Relaxed structures: LaScAl2O6

Shear strain was applied to LaScAl2O6 between [100] and [001]. The strain is the decrease of the right angle between them, in hundredths of a radian. Indices refer to the conventional cell of the ordered crystal (P4/mmm). On the cubic axes of the simpler crystal in which Sc and La aren't told apart, [001] is of the type <100> and [100] is of the type <110>. Only the atoms relaxed in the strained cells.

LaScAl2O6 (P4/mmm), unstable to distortion according to a learned potential, relaxed in PBEsol (GPAW):
{"group": "P4/mmm", "cell": {"a": 5.245, "c": 3.689}, "sites": [["Al", "2e", 0, 0.5, 0.5], ["La", "1c", 0.5, 0.5, 0], ["O", "2f", 0, 0.5, 0], ["O", "4k", 0.2425, 0.2425, 0.5], ["Sc", "1a", 0, 0, 0]]}

LaScAl2O6 (P4/mmm), unstable to distortion according to a learned potential, relaxed in AM05 (VASP):
{"group": "P4/mmm", "cell": {"a": 5.235, "c": 3.683}, "sites": [["Al", "2e", 0, 0.5, 0.5], ["La", "1c", 0.5, 0.5, 0], ["O", "2f", 0, 0.5, 0], ["O", "4k", 0.2428, 0.2428, 0.5], ["Sc", "1a", 0, 0, 0]]}

LaScAl2O6 (P4/mmm), +0.75% shear strain between [100] and [001], relaxed in r2SCAN (VASP):
{"group": "P2/m", "cell": {"a": 3.685, "b": 5.242, "c": 5.242, "beta": 90.43}, "sites": [["Al", "1d", 0.5, 0, 0], ["Al", "1h", 0.5, 0.5, 0.5], ["La", "1b", 0, 0.5, 0], ["O", "1a", 0, 0, 0], ["O", "1f", 0, 0.5, 0.5], ["O", "4o", 0.4989, 0.2426, 0.7426], ["Sc", "1c", 0, 0, 0.5]]}

LaScAl2O6 (P4/mmm), +0.75% shear strain between [100] and [001], relaxed in PBEsol (GPAW):
{"group": "P2/m", "cell": {"a": 3.69, "b": 5.246, "c": 5.246, "beta": 90.43}, "sites": [["Al", "1d", 0.5, 0, 0], ["Al", "1h", 0.5, 0.5, 0.5], ["La", "1b", 0, 0.5, 0], ["O", "1a", 0, 0, 0], ["O", "1f", 0, 0.5, 0.5], ["O", "4o", 0.4987, 0.2425, 0.7425], ["Sc", "1c", 0, 0, 0.5]]}

LaScAl2O6 (P4/mmm), +0.75% shear strain between [100] and [001], relaxed in AM05 (VASP):
{"group": "P2/m", "cell": {"a": 3.683, "b": 5.234, "c": 5.234, "beta": 90.43}, "sites": [["Al", "1d", 0.5, 0, 0], ["Al", "1h", 0.5, 0.5, 0.5], ["La", "1b", 0, 0.5, 0], ["O", "1a", 0, 0, 0], ["O", "1f", 0, 0.5, 0.5], ["O", "4o", 0.4988, 0.2428, 0.7428], ["Sc", "1c", 0, 0, 0.5]]}

LaScAl2O6 (P4/mmm), +1.5% shear strain between [100] and [001], relaxed in r2SCAN (VASP):
{"group": "P2/m", "cell": {"a": 3.685, "b": 5.242, "c": 5.242, "beta": 90.86}, "sites": [["Al", "1d", 0.5, 0, 0], ["Al", "1h", 0.5, 0.5, 0.5], ["La", "1b", 0, 0.5, 0], ["O", "1a", 0, 0, 0], ["O", "1f", 0, 0.5, 0.5], ["O", "4o", 0.4977, 0.2426, 0.7426], ["Sc", "1c", 0, 0, 0.5]]}

LaScAl2O6 (P4/mmm), +1.5% shear strain between [100] and [001], relaxed in PBEsol (GPAW):
{"group": "P2/m", "cell": {"a": 3.69, "b": 5.246, "c": 5.246, "beta": 90.86}, "sites": [["Al", "1d", 0.5, 0, 0], ["Al", "1h", 0.5, 0.5, 0.5], ["La", "1b", 0, 0.5, 0], ["O", "1a", 0, 0, 0], ["O", "1f", 0, 0.5, 0.5], ["O", "4o", 0.4975, 0.2425, 0.7425], ["Sc", "1c", 0, 0, 0.5]]}

LaScAl2O6 (P4/mmm), +1.5% shear strain between [100] and [001], relaxed in AM05 (VASP):
{"group": "P2/m", "cell": {"a": 3.683, "b": 5.234, "c": 5.235, "beta": 90.86}, "sites": [["Al", "1d", 0.5, 0, 0], ["Al", "1h", 0.5, 0.5, 0.5], ["La", "1b", 0, 0.5, 0], ["O", "1a", 0, 0, 0], ["O", "1f", 0, 0.5, 0.5], ["O", "4o", 0.4976, 0.2428, 0.7428], ["Sc", "1c", 0, 0, 0.5]]}

LaScAl2O6 (P4/mmm), +2.25% shear strain between [100] and [001], relaxed in r2SCAN (VASP):
{"group": "P2/m", "cell": {"a": 3.685, "b": 5.242, "c": 5.242, "beta": 91.29}, "sites": [["Al", "1d", 0.5, 0, 0], ["Al", "1h", 0.5, 0.5, 0.5], ["La", "1b", 0, 0.5, 0], ["O", "1a", 0, 0, 0], ["O", "1f", 0, 0.5, 0.5], ["O", "4o", 0.4966, 0.2426, 0.7426], ["Sc", "1c", 0, 0, 0.5]]}

LaScAl2O6 (P4/mmm), +2.25% shear strain between [100] and [001], relaxed in PBEsol (GPAW):
{"group": "P2/m", "cell": {"a": 3.69, "b": 5.246, "c": 5.246, "beta": 91.29}, "sites": [["Al", "1d", 0.5, 0, 0], ["Al", "1h", 0.5, 0.5, 0.5], ["La", "1b", 0, 0.5, 0], ["O", "1a", 0, 0, 0], ["O", "1f", 0, 0.5, 0.5], ["O", "4o", 0.4962, 0.2425, 0.7425], ["Sc", "1c", 0, 0, 0.5]]}

LaScAl2O6 (P4/mmm), +2.25% shear strain between [100] and [001], relaxed in AM05 (VASP):
{"group": "P2/m", "cell": {"a": 3.683, "b": 5.234, "c": 5.235, "beta": 91.29}, "sites": [["Al", "1d", 0.5, 0, 0], ["Al", "1h", 0.5, 0.5, 0.5], ["La", "1b", 0, 0.5, 0], ["O", "1a", 0, 0, 0], ["O", "1f", 0, 0.5, 0.5], ["O", "4o", 0.4965, 0.2428, 0.7428], ["Sc", "1c", 0, 0, 0.5]]}
